Relaxed structures: TaNbW2C2

In TaNbW2C2, a fraction x of the C atoms was replaced by B. Every composition used one cell of 12 atoms with 4 of these sites, and the atoms and the lattice relaxed.

TaNbW2C2 (Pm), relaxed in SG4 (VASP):
{"group": "Pm", "cell": {"a": 4.756, "b": 3.073, "c": 5.319, "beta": 90.03}, "sites": [["C", "1a", 0.9997, 0, 0.4985], ["C", "1b", 0.0001, 0.5, 0.0014], ["Nb", "1b", 0.2577, 0.5, 0.6688], ["Ta", "1b", 0.7397, 0.5, 0.3316], ["W", "1a", 0.2462, 0, 0.1674], ["W", "1a", 0.7566, 0, 0.8324]]}

TaNbW2C2 (Pm), relaxed in r2SCAN+D3(BJ)-ATM (our DFT code):
{"group": "Pm", "cell": {"a": 4.763, "b": 3.084, "c": 5.334, "beta": 90.09}, "sites": [["C", "1a", 0.9988, 0, 0.4978], ["C", "1b", 0.9998, 0.5, 0.002], ["Nb", "1b", 0.2599, 0.5, 0.6694], ["Ta", "1b", 0.7383, 0.5, 0.3309], ["W", "1a", 0.2466, 0, 0.168], ["W", "1a", 0.7566, 0, 0.8319]]}

TaNbW2C2 (Pm), relaxed in HSE06 (our DFT code):
{"group": "Pm", "cell": {"a": 4.753, "b": 3.081, "c": 5.329, "beta": 90.07}, "sites": [["C", "1a", 0.9996, 0, 0.4983], ["C", "1b", 0, 0.5, 0.0015], ["Nb", "1b", 0.2575, 0.5, 0.6691], ["Ta", "1b", 0.74, 0.5, 0.3314], ["W", "1a", 0.2446, 0, 0.1679], ["W", "1a", 0.7583, 0, 0.8319]]}

Ta2Nb2W4BC3 (Cm), relaxed in PBEsol (our DFT code):
{"group": "Cm", "cell": {"a": 9.557, "b": 6.161, "c": 7.15, "beta": 131.79}, "sites": [["B", "2a", 0.2503, 0, 0.9996], ["C", "2a", 0.2491, 0.5, 0.9983], ["C", "4b", 0.0003, 0.2501, 0.5014], ["Nb", "2a", 0.0442, 0, 0.3306], ["Nb", "2a", 0.0484, 0.5, 0.3339], ["Ta", "2a", 0.451, 0.5, 0.6662], ["Ta", "2a", 0.4544, 0, 0.6689], ["W", "4b", 0.2123, 0.2521, 0.1696], ["W", "4b", 0.2888, 0.2521, 0.8302]]}

Ta2Nb2W4BC3 (Cm), relaxed in r2SCAN+D3(BJ)-ATM (our DFT code):
{"group": "Cm", "cell": {"a": 9.582, "b": 6.18, "c": 7.165, "beta": 131.78}, "sites": [["B", "2a", 0.2502, 0, 0.9995], ["C", "2a", 0.2489, 0.5, 0.9981], ["C", "4b", 0.0001, 0.2502, 0.5017], ["Nb", "2a", 0.045, 0, 0.3302], ["Nb", "2a", 0.0488, 0.5, 0.333], ["Ta", "2a", 0.4508, 0.5, 0.6671], ["Ta", "2a", 0.4539, 0, 0.6695], ["W", "4b", 0.2122, 0.2516, 0.1698], ["W", "4b", 0.2888, 0.2516, 0.8299]]}

Ta2Nb2W4BC3 (Cm), relaxed in HSE06 (our DFT code):
{"group": "Cm", "cell": {"a": 9.568, "b": 6.173, "c": 7.159, "beta": 131.75}, "sites": [["B", "2a", 0.2504, 0, 0.9999], ["C", "2a", 0.2492, 0.5, 0.9985], ["C", "4b", 0.0003, 0.2502, 0.5013], ["Nb", "2a", 0.0435, 0, 0.33], ["Nb", "2a", 0.0478, 0.5, 0.3333], ["Ta", "2a", 0.4514, 0.5, 0.6667], ["Ta", "2a", 0.4548, 0, 0.6693], ["W", "4b", 0.2136, 0.2519, 0.1703], ["W", "4b", 0.2874, 0.2519, 0.8296]]}

TaNbW2BC (P1), relaxed in PBEsol (our DFT code):
12
Lattice="-4.8169 3.0881 -0.0144 4.8155 3.0858 0.013 -0.0142 -3.0857 -5.3344" pbc="T T T"
C -0.014 1.545 -5.329
W -1.218 0.016 -4.446
W 3.625 -0.014 -4.411
Ta -3.53 1.533 -3.58
Ta 1.259 1.557 -3.58
B -0.011 0.001 -2.669
C -0.002 3.087 -2.676
Nb -1.295 1.558 -1.77
Nb 3.552 1.528 -1.74
W -3.623 3.074 -0.904
W 1.166 3.101 -0.911
B -0.003 1.543 0

TaNbW2BC (P1), relaxed in SG4 (VASP):
12
Lattice="-4.8213 3.0876 -0.0131 4.82 3.0855 0.0118 -0.0129 -3.0854 -5.3344" pbc="T T T"
C -0.013 1.545 -5.33
W -1.217 0.016 -4.446
W 3.629 -0.013 -4.414
Ta -3.535 1.532 -3.577
Ta 1.259 1.557 -3.579
B -0.011 0.001 -2.668
C -0.004 3.086 -2.674
Nb -1.292 1.559 -1.771
Nb 3.559 1.527 -1.741
W -3.626 3.073 -0.902
W 1.169 3.1 -0.91
B -0.004 1.543 -0.001

TaNbW2BC (P1), relaxed in r2SCAN+D3(BJ)-ATM (our DFT code):
12
Lattice="-4.8272 3.0993 -0.0189 4.8262 3.0977 0.017 -0.0191 -3.0968 -5.3463" pbc="T T T"
B -0.022 -1.548 -5.346
C -0.017 1.551 -5.339
W -1.222 0.014 -4.451
W 3.628 -0.009 -4.414
Ta -3.536 1.54 -3.597
Ta 1.264 1.56 -3.591
B -0.012 0.001 -2.675
C -0.002 3.098 -2.683
Nb -1.306 1.562 -1.771
Nb 3.55 1.537 -1.738
W -3.634 3.087 -0.914
W 1.169 3.109 -0.915

TaNbW2BC (P1), relaxed in HSE06 (our DFT code):
12
Lattice="-4.8241 3.0958 -0.0191 4.8225 3.0933 0.0178 -0.0194 -3.0934 -5.3441" pbc="T T T"
C -0.02 1.549 -5.34
W -1.212 0.015 -4.448
W 3.637 -0.012 -4.409
Ta -3.539 1.538 -3.595
Ta 1.255 1.56 -3.59
B -0.015 0.001 -2.672
C -0.006 3.094 -2.679
Nb -1.298 1.561 -1.769
Nb 3.558 1.532 -1.734
W -3.64 3.082 -0.916
W 1.157 3.107 -0.919
B -0.004 1.547 -0.002

Ta2Nb2W4B3C (Cm), relaxed in PBEsol (our DFT code):
{"group": "Cm", "cell": {"a": 9.718, "b": 6.197, "c": 7.159, "beta": 131.89}, "sites": [["B", "2a", 0.2502, 0, 0.0001], ["B", "4b", 0.0004, 0.2501, 0.5003], ["C", "2a", 0.2492, 0.5, 0.9991], ["Nb", "2a", 0.045, 0, 0.3233], ["Nb", "2a", 0.0501, 0.5, 0.3269], ["Ta", "2a", 0.4491, 0.5, 0.6732], ["Ta", "2a", 0.4538, 0, 0.6765], ["W", "4b", 0.2118, 0.2523, 0.1695], ["W", "4b", 0.2891, 0.2524, 0.8308]]}

Ta2Nb2W4B3C (Cm), relaxed in r2SCAN+D3(BJ)-ATM (our DFT code):
{"group": "Cm", "cell": {"a": 9.74, "b": 6.218, "c": 7.17, "beta": 131.82}, "sites": [["B", "2a", 0.2502, 0, 0.0001], ["B", "4b", 0.0003, 0.2501, 0.5004], ["C", "2a", 0.249, 0.5, 0.9989], ["Nb", "2a", 0.0452, 0, 0.3226], ["Nb", "2a", 0.0501, 0.5, 0.326], ["Ta", "2a", 0.4494, 0.5, 0.6742], ["Ta", "2a", 0.4539, 0, 0.6773], ["W", "4b", 0.2129, 0.2518, 0.1709], ["W", "4b", 0.288, 0.2519, 0.8292]]}

Ta2Nb2W4B3C (Cm), relaxed in HSE06 (our DFT code):
{"group": "Cm", "cell": {"a": 9.739, "b": 6.212, "c": 7.17, "beta": 131.9}, "sites": [["B", "2a", 0.2505, 0, 0.0005], ["B", "4b", 0.0004, 0.2501, 0.5], ["C", "2a", 0.2494, 0.5, 0.9994], ["Nb", "2a", 0.0442, 0, 0.3222], ["Nb", "2a", 0.0496, 0.5, 0.3262], ["Ta", "2a", 0.4495, 0.5, 0.6738], ["Ta", "2a", 0.4544, 0, 0.6773], ["W", "4b", 0.2133, 0.2519, 0.1708], ["W", "4b", 0.2875, 0.2521, 0.8296]]}

TaNbW2B2 (Pm), relaxed in r2SCAN (our DFT code):
{"group": "Pm", "cell": {"a": 4.906, "b": 3.141, "c": 5.341, "beta": 92.32}, "sites": [["B", "1a", 0.0001, 0, 0.9999], ["B", "1b", 0.0001, 0.5, 0.4998], ["Nb", "1a", 0.2749, 0, 0.6795], ["Ta", "1a", 0.7237, 0, 0.3205], ["W", "1b", 0.2484, 0.5, 0.1773], ["W", "1b", 0.7528, 0.5, 0.8229]]}

TaNbW2B2 (Pm), relaxed in PBEsol (our DFT code):
{"group": "Pm", "cell": {"a": 4.888, "b": 3.122, "c": 5.313, "beta": 92.26}, "sites": [["B", "1a", 0.0004, 0, 0.5], ["B", "1b", 0.0001, 0.5, 0.9998], ["Nb", "1b", 0.2742, 0.5, 0.6788], ["Ta", "1b", 0.7242, 0.5, 0.3214], ["W", "1a", 0.25, 0, 0.1763], ["W", "1a", 0.7511, 0, 0.8238]]}

TaNbW2B2 (Pm), relaxed in r2SCAN+D3(BJ)-ATM (our DFT code):
{"group": "Pm", "cell": {"a": 4.897, "b": 3.134, "c": 5.329, "beta": 92.29}, "sites": [["B", "1a", 0.0002, 0, 0.4999], ["B", "1b", 0.0001, 0.5, 0.9999], ["Nb", "1b", 0.2751, 0.5, 0.6794], ["Ta", "1b", 0.7236, 0.5, 0.3207], ["W", "1a", 0.2489, 0, 0.1771], ["W", "1a", 0.7522, 0, 0.8231]]}

TaNbW2B2 (Pm), relaxed in HSE06 (our DFT code):
{"group": "Pm", "cell": {"a": 4.9, "b": 3.13, "c": 5.325, "beta": 91.94}, "sites": [["B", "1a", 0.0008, 0, 0.5003], ["B", "1b", 0.0004, 0.5, 0.9995], ["Nb", "1b", 0.2739, 0.5, 0.6782], ["Ta", "1b", 0.7239, 0.5, 0.322], ["W", "1a", 0.2475, 0, 0.1755], ["W", "1a", 0.7535, 0, 0.8245]]}
